Computed properties of TiW6Al (R-3m)

This crystal was derived from TaW6Al (R-3m; itself made from TaW3 by substitution) by replacing Ta by Ti.

The geometry is from r2SCAN (our DFT code, 500 eV cutoff) under symmetry constraints. Values from the hybrid HSE06 (our DFT code), PBEsol (our DFT code) and r2SCAN+SOC (our DFT code) follow a separate relaxation.

Computing times, on virtual CPUs of a shared AMD EPYC server
Method | k-points | One run
r2SCAN (our DFT code) | 9×9×9 | 58 s on 1 CPU
PBEsol (our DFT code) | 9×9×9 | 48 s on 1 CPU
r2SCAN+SOC (our DFT code) | 9×9×9 | 69 s on 2 CPUs
MS1 (VASP) | 9×9×9 | not given
HSE06 (our DFT code) | 7×7×7 | 38 s on 6 CPUs
PBEsol+DMFT (w2dynamics) | 10×10×10 | not given
One run is the wall time to compute the 8-atom cell from scratch, at fixed geometry with those k-points, plus any analysis of its bands, orbitals and charges, which differs between methods. DMFT's k-points and times are for primitive cells, which can have fewer atoms, and one run covers its bands and all the iterations of its loop.

HSE06 tends to make a metal's bands too wide and its moments too large, so a GGA is often nearer to measurement. The density of states is a broadened average over interpolated bands, and can be 20% or more from the value at the Fermi level itself.

data_TiW6Al
_symmetry_space_group_name_H-M 'R-3m'
_symmetry_Int_Tables_number 166
_cell_length_a 4.459
_cell_length_b 4.459
_cell_length_c 21.858
_cell_angle_alpha 90
_cell_angle_beta 90
_cell_angle_gamma 120
loop_
_atom_site_label
_atom_site_fract_x
_atom_site_fract_y
_atom_site_fract_z
Al1 0 0 0
Ti1 0 0 0.5
W1 0 0 0.3765
W2 0 0 0.1259
W3 0 0 0.2523

Property | Method and value
Formation energy (eV/atom) | r2SCAN gives 0.020, HSE06 gives 0.048, PBEsol gives 0.015, r2SCAN+SOC gives 0.021
Volume per atom (Å³) | r2SCAN gives 15.68, HSE06 gives 15.62, PBEsol gives 15.44, r2SCAN+SOC gives 15.69
Bulk modulus (GPa) | r2SCAN gives 259, HSE06 gives 267, PBEsol gives 261
Density of states at E_F (states/eV per atom) | r2SCAN gives 0.71, HSE06 gives 0.61, PBEsol gives 0.74, r2SCAN+SOC gives 0.61
Shear modulus (GPa) | r2SCAN gives 95, HSE06 gives 95, PBEsol gives 93
Debye temperature from elasticity (K) | r2SCAN gives 329, HSE06 gives 330, PBEsol gives 326
Highest phonon at Γ (cm⁻¹) | HSE06 gives 320, PBEsol gives 317

It has no band gap in r2SCAN, and the states at the Fermi level are mainly W d. It has none in HSE06 either. Dynamical mean-field theory (PBEsol+DMFT in w2dynamics; U = 3.7 eV and J = 0.57 eV on Ti d) describes the paramagnet at 600 K. Such results depend on U and J. The paramagnet is a Fermi liquid. It has a mass enhancement of 1.0 and no large unscreened d moment.

At 0 K, PBEsol finds no imaginary vibration at the zone centre.